Relaxed structures: Sc5Nb2O12

Biaxial strain was applied to Sc5Nb2O12 in the (100) plane. Positive strain is tensile. Indices refer to the conventional cell of the ordered crystal (C2/m). The atoms and the rest of the lattice relaxed, so that the only stress is the imposed one.

Sc5Nb2O12 (C2/m), -0.5% biaxial strain in the (100) plane, relaxed in r2SCAN:
{"group": "C2/m", "cell": {"a": 11.687, "b": 5.593, "c": 7.002, "beta": 107.22}, "sites": [["Nb", "4h", 0, 0.2444, 0.5], ["O", "4i", 0.0059, 0.5, 0.2922], ["O", "4i", 0.0107, 0, 0.2987], ["O", "8j", 0.1514, 0.2511, 0.0637], ["O", "8j", 0.1733, 0.2645, 0.6022], ["Sc", "2a", 0, 0, 0], ["Sc", "4i", 0.1891, 0.5, 0.3061], ["Sc", "4i", 0.2052, 0.5, 0.865]]}

Sc5Nb2O12 (C2/m), -0.5% biaxial strain in the (100) plane, relaxed in PBEsol:
{"group": "C2/m", "cell": {"a": 11.626, "b": 5.561, "c": 6.978, "beta": 107.28}, "sites": [["Nb", "4h", 0, 0.2448, 0.5], ["O", "4i", 0.0055, 0.5, 0.2905], ["O", "4i", 0.0109, 0, 0.2983], ["O", "8j", 0.1513, 0.2511, 0.0634], ["O", "8j", 0.174, 0.2648, 0.6023], ["Sc", "2a", 0, 0, 0], ["Sc", "4i", 0.1887, 0.5, 0.3059], ["Sc", "4i", 0.2054, 0.5, 0.8649]]}

Sc5Nb2O12 (C2/m), -0.5% biaxial strain in the (100) plane, relaxed in r2SCAN+D3(BJ):
{"group": "C2/m", "cell": {"a": 11.658, "b": 5.576, "c": 6.971, "beta": 107.23}, "sites": [["Nb", "4h", 0, 0.2446, 0.5], ["O", "4i", 0.0053, 0.5, 0.2907], ["O", "4i", 0.0106, 0, 0.2983], ["O", "8j", 0.1513, 0.2511, 0.0638], ["O", "8j", 0.1735, 0.265, 0.6013], ["Sc", "2a", 0, 0, 0], ["Sc", "4i", 0.1891, 0.5, 0.3073], ["Sc", "4i", 0.2052, 0.5, 0.8654]]}

Sc5Nb2O12 (C2/m), -0.5% biaxial strain in the (100) plane, relaxed in HSE06:
{"group": "C2/m", "cell": {"a": 11.672, "b": 5.577, "c": 6.998, "beta": 107.21}, "sites": [["Nb", "4h", 0, 0.2444, 0.5], ["O", "4i", 0.0065, 0.5, 0.2939], ["O", "4i", 0.0103, 0, 0.2994], ["O", "8j", 0.1518, 0.251, 0.0644], ["O", "8j", 0.1726, 0.2642, 0.6021], ["Sc", "2a", 0, 0, 0], ["Sc", "4i", 0.1894, 0.5, 0.306], ["Sc", "4i", 0.205, 0.5, 0.8648]]}

Sc5Nb2O12 (C2/m), -1% biaxial strain in the (100) plane, relaxed in r2SCAN:
{"group": "C2/m", "cell": {"a": 11.735, "b": 5.565, "c": 6.967, "beta": 107.11}, "sites": [["Nb", "4h", 0, 0.245, 0.5], ["O", "4i", 0.0057, 0.5, 0.2906], ["O", "4i", 0.01, 0, 0.2976], ["O", "8j", 0.1519, 0.2509, 0.0648], ["O", "8j", 0.1727, 0.2643, 0.6004], ["Sc", "2a", 0, 0, 0], ["Sc", "4i", 0.1895, 0.5, 0.3088], ["Sc", "4i", 0.2054, 0.5, 0.8654]]}

Sc5Nb2O12 (C2/m), -1% biaxial strain in the (100) plane, relaxed in PBEsol:
{"group": "C2/m", "cell": {"a": 11.673, "b": 5.533, "c": 6.943, "beta": 107.16}, "sites": [["Nb", "4h", 0, 0.2455, 0.5], ["O", "4i", 0.0053, 0.5, 0.2889], ["O", "4i", 0.0103, 0, 0.2973], ["O", "8j", 0.1517, 0.2509, 0.0644], ["O", "8j", 0.1734, 0.2645, 0.6006], ["Sc", "2a", 0, 0, 0], ["Sc", "4i", 0.1891, 0.5, 0.3084], ["Sc", "4i", 0.2056, 0.5, 0.8652]]}

Sc5Nb2O12 (C2/m), -1% biaxial strain in the (100) plane, relaxed in r2SCAN+D3(BJ):
{"group": "C2/m", "cell": {"a": 11.705, "b": 5.548, "c": 6.936, "beta": 107.11}, "sites": [["Nb", "4h", 0, 0.2453, 0.5], ["O", "4i", 0.0051, 0.5, 0.2891], ["O", "4i", 0.0099, 0, 0.2973], ["O", "8j", 0.1518, 0.2509, 0.0648], ["O", "8j", 0.1729, 0.2646, 0.5997], ["Sc", "2a", 0, 0, 0], ["Sc", "4i", 0.1894, 0.5, 0.3097], ["Sc", "4i", 0.2054, 0.5, 0.8657]]}

Sc5Nb2O12 (C2/m), -1% biaxial strain in the (100) plane, relaxed in HSE06:
{"group": "C2/m", "cell": {"a": 11.719, "b": 5.549, "c": 6.963, "beta": 107.1}, "sites": [["Nb", "4h", 0, 0.2451, 0.5], ["O", "4i", 0.0062, 0.5, 0.2922], ["O", "4i", 0.0094, 0, 0.2983], ["O", "8j", 0.1523, 0.2508, 0.0656], ["O", "8j", 0.172, 0.2641, 0.6002], ["Sc", "2a", 0, 0, 0], ["Sc", "4i", 0.1898, 0.5, 0.3088], ["Sc", "4i", 0.2052, 0.5, 0.8653]]}

Sc5Nb2O12 (C2/m), -1.5% biaxial strain in the (100) plane, relaxed in r2SCAN:
{"group": "C2/m", "cell": {"a": 11.782, "b": 5.536, "c": 6.932, "beta": 106.99}, "sites": [["Nb", "4h", 0, 0.2457, 0.5], ["O", "4i", 0.0055, 0.5, 0.289], ["O", "4i", 0.0093, 0, 0.2967], ["O", "8j", 0.1523, 0.2506, 0.0658], ["O", "8j", 0.1721, 0.264, 0.5988], ["Sc", "2a", 0, 0, 0], ["Sc", "4i", 0.1898, 0.5, 0.3111], ["Sc", "4i", 0.2056, 0.5, 0.8656]]}

Sc5Nb2O12 (C2/m), -1.5% biaxial strain in the (100) plane, relaxed in PBEsol:
{"group": "C2/m", "cell": {"a": 11.721, "b": 5.505, "c": 6.908, "beta": 107.04}, "sites": [["Nb", "4h", 0, 0.2461, 0.5], ["O", "4i", 0.0051, 0.5, 0.2874], ["O", "4i", 0.0097, 0, 0.2964], ["O", "8j", 0.1521, 0.2507, 0.0653], ["O", "8j", 0.1728, 0.2641, 0.5991], ["Sc", "2a", 0, 0, 0], ["Sc", "4i", 0.1895, 0.5, 0.3107], ["Sc", "4i", 0.2058, 0.5, 0.8655]]}

Sc5Nb2O12 (C2/m), -1.5% biaxial strain in the (100) plane, relaxed in r2SCAN+D3(BJ):
{"group": "C2/m", "cell": {"a": 11.752, "b": 5.52, "c": 6.901, "beta": 106.99}, "sites": [["Nb", "4h", 0, 0.2459, 0.5], ["O", "4i", 0.0049, 0.5, 0.2875], ["O", "4i", 0.0094, 0, 0.2965], ["O", "8j", 0.1522, 0.2506, 0.0657], ["O", "8j", 0.1723, 0.2642, 0.5983], ["Sc", "2a", 0, 0, 0], ["Sc", "4i", 0.1898, 0.5, 0.3118], ["Sc", "4i", 0.2057, 0.5, 0.8659]]}

Sc5Nb2O12 (C2/m), -1.5% biaxial strain in the (100) plane, relaxed in HSE06:
{"group": "C2/m", "cell": {"a": 11.765, "b": 5.521, "c": 6.927, "beta": 106.98}, "sites": [["Nb", "4h", 0, 0.2457, 0.5], ["O", "4i", 0.0059, 0.5, 0.2907], ["O", "4i", 0.0087, 0, 0.2972], ["O", "8j", 0.1527, 0.2506, 0.0666], ["O", "8j", 0.1714, 0.2639, 0.5985], ["Sc", "2a", 0, 0, 0], ["Sc", "4i", 0.1902, 0.5, 0.3113], ["Sc", "4i", 0.2054, 0.5, 0.8656]]}

Sc5Nb2O12 (C2/m), -1.5% biaxial strain in the (100) plane, other dimensions held, relaxed in r2SCAN:
{"group": "C2/m", "cell": {"a": 11.624, "b": 5.536, "c": 6.932, "beta": 107.08}, "sites": [["Nb", "4h", 0, 0.245, 0.5], ["O", "4i", 0.0047, 0.5, 0.2886], ["O", "4i", 0.0109, 0, 0.2977], ["O", "8j", 0.1513, 0.251, 0.064], ["O", "8j", 0.1735, 0.2652, 0.6004], ["Sc", "2a", 0, 0, 0], ["Sc", "4i", 0.1892, 0.5, 0.3088], ["Sc", "4i", 0.2051, 0.5, 0.8658]]}

Sc5Nb2O12 (C2/m), -1.5% biaxial strain in the (100) plane, other dimensions held, relaxed in PBEsol:
{"group": "C2/m", "cell": {"a": 11.563, "b": 5.505, "c": 6.908, "beta": 107.14}, "sites": [["Nb", "4h", 0, 0.2454, 0.5], ["O", "4i", 0.0042, 0.5, 0.2869], ["O", "4i", 0.0113, 0, 0.2974], ["O", "8j", 0.1511, 0.2511, 0.0636], ["O", "8j", 0.1743, 0.2654, 0.6005], ["Sc", "2a", 0, 0, 0], ["Sc", "4i", 0.1888, 0.5, 0.3084], ["Sc", "4i", 0.2053, 0.5, 0.8656]]}

Sc5Nb2O12 (C2/m), -1.5% biaxial strain in the (100) plane, other dimensions held, relaxed in r2SCAN+D3(BJ):
{"group": "C2/m", "cell": {"a": 11.595, "b": 5.52, "c": 6.901, "beta": 107.09}, "sites": [["Nb", "4h", 0, 0.2453, 0.5], ["O", "4i", 0.0042, 0.5, 0.2872], ["O", "4i", 0.0111, 0, 0.2975], ["O", "8j", 0.1511, 0.251, 0.0639], ["O", "8j", 0.1737, 0.2655, 0.5999], ["Sc", "2a", 0, 0, 0], ["Sc", "4i", 0.1891, 0.5, 0.3094], ["Sc", "4i", 0.2052, 0.5, 0.866]]}

Sc5Nb2O12 (C2/m), -1.5% biaxial strain in the (100) plane, other dimensions held, relaxed in HSE06:
{"group": "C2/m", "cell": {"a": 11.607, "b": 5.521, "c": 6.927, "beta": 107.06}, "sites": [["Nb", "4h", 0, 0.245, 0.5], ["O", "4i", 0.0052, 0.5, 0.2902], ["O", "4i", 0.0102, 0, 0.2982], ["O", "8j", 0.1517, 0.251, 0.0649], ["O", "8j", 0.1729, 0.265, 0.6], ["Sc", "2a", 0, 0, 0], ["Sc", "4i", 0.1895, 0.5, 0.3089], ["Sc", "4i", 0.2048, 0.5, 0.8657]]}
